Relaxed structures: MgCd2S3

In MgCd2S3, one S atom in 18 (site 1 of 6) was replaced by N or Bi. All runs used one cell of 36 atoms, in which the atoms and the lattice relaxed.

MgCd2S3 (P3m1), relaxed in PBEsol (VASP):
{"group": "P3m1", "cell": {"a": 4.098, "c": 19.872}, "sites": [["Cd", "1a", 0, 0, 0.1729], ["Cd", "1a", 0, 0, 0.8317], ["Cd", "1c", "2/3", "1/3", 0.0021], ["Cd", "1c", "2/3", "1/3", 0.6613], ["Mg", "1a", 0, 0, 0.4948], ["Mg", "1c", "2/3", "1/3", 0.3359], ["S", "1a", 0, 0, 0.3004], ["S", "1a", 0, 0, 0.6182], ["S", "1a", 0, 0, 0.9592], ["S", "1c", "2/3", "1/3", 0.1296], ["S", "1c", "2/3", "1/3", 0.459], ["S", "1c", "2/3", "1/3", 0.7888]]}

N substituting for S (site 1 of 6) in MgCd2S3 (P3m1), 1 in 18, spin-polarized, relaxed in PBEsol (VASP):
{"group": "P31m", "cell": {"a": 7.024, "c": 19.706}, "sites": [["Cd", "1a", 0, 0, 0.1942], ["Cd", "1a", 0, 0, 0.8299], ["Cd", "2b", "1/3", "2/3", 0.1782], ["Cd", "2b", "1/3", "2/3", 0.8342], ["Cd", "3c", 0, 0.3295, 0.0071], ["Cd", "3c", 0, 0.3382, 0.6586], ["Mg", "1a", 0, 0, 0.4939], ["Mg", "2b", "1/3", "2/3", 0.4848], ["Mg", "3c", 0, 0.2846, 0.3291], ["N", "1a", 0, 0, 0.3034], ["S", "1a", 0, 0, 0.6188], ["S", "1a", 0, 0, 0.9581], ["S", "2b", "1/3", "2/3", 0.3043], ["S", "2b", "1/3", "2/3", 0.6122], ["S", "2b", "1/3", "2/3", 0.962], ["S", "3c", 0, 0.3248, 0.1341], ["S", "3c", 0, 0.3274, 0.4546], ["S", "3c", 0, 0.3361, 0.7874]]}

Bi substituting for S (site 1 of 6) in MgCd2S3 (P3m1), 1 in 18, spin-polarized, relaxed in r2SCAN (VASP):
{"group": "P31m", "cell": {"a": 7.183, "c": 20.289}, "sites": [["Bi", "1a", 0, 0, 0.301], ["Cd", "1a", 0, 0, 0.1632], ["Cd", "1a", 0, 0, 0.8336], ["Cd", "2b", "1/3", "2/3", 0.1687], ["Cd", "2b", "1/3", "2/3", 0.8286], ["Cd", "3c", 0, 0.3269, 0.6625], ["Cd", "3c", 0, 0.3376, 0.9982], ["Mg", "1a", 0, 0, 0.4915], ["Mg", "2b", "1/3", "2/3", 0.5035], ["Mg", "3c", 0, 0.3801, 0.3451], ["S", "1a", 0, 0, 0.614], ["S", "1a", 0, 0, 0.9589], ["S", "2b", "1/3", "2/3", 0.2982], ["S", "2b", "1/3", "2/3", 0.6229], ["S", "2b", "1/3", "2/3", 0.9544], ["S", "3c", 0, 0.3301, 0.788], ["S", "3c", 0, 0.3395, 0.1239], ["S", "3c", 0, 0.3433, 0.4648]]}

Bi substituting for S (site 1 of 6) in MgCd2S3 (P3m1), 1 in 18, spin-polarized, relaxed in PBEsol (VASP):
{"group": "P31m", "cell": {"a": 7.138, "c": 20.143}, "sites": [["Bi", "1a", 0, 0, 0.3023], ["Cd", "1a", 0, 0, 0.1641], ["Cd", "1a", 0, 0, 0.8337], ["Cd", "2b", "1/3", "2/3", 0.1669], ["Cd", "2b", "1/3", "2/3", 0.8288], ["Cd", "3c", 0, 0.3257, 0.6632], ["Cd", "3c", 0, 0.3372, 0.9979], ["Mg", "1a", 0, 0, 0.49], ["Mg", "2b", "1/3", "2/3", 0.5046], ["Mg", "3c", 0, 0.3838, 0.3447], ["S", "1a", 0, 0, 0.6142], ["S", "1a", 0, 0, 0.9588], ["S", "2b", "1/3", "2/3", 0.2956], ["S", "2b", "1/3", "2/3", 0.6248], ["S", "2b", "1/3", "2/3", 0.9546], ["S", "3c", 0, 0.33, 0.7886], ["S", "3c", 0, 0.3378, 0.1235], ["S", "3c", 0, 0.3443, 0.465]]}
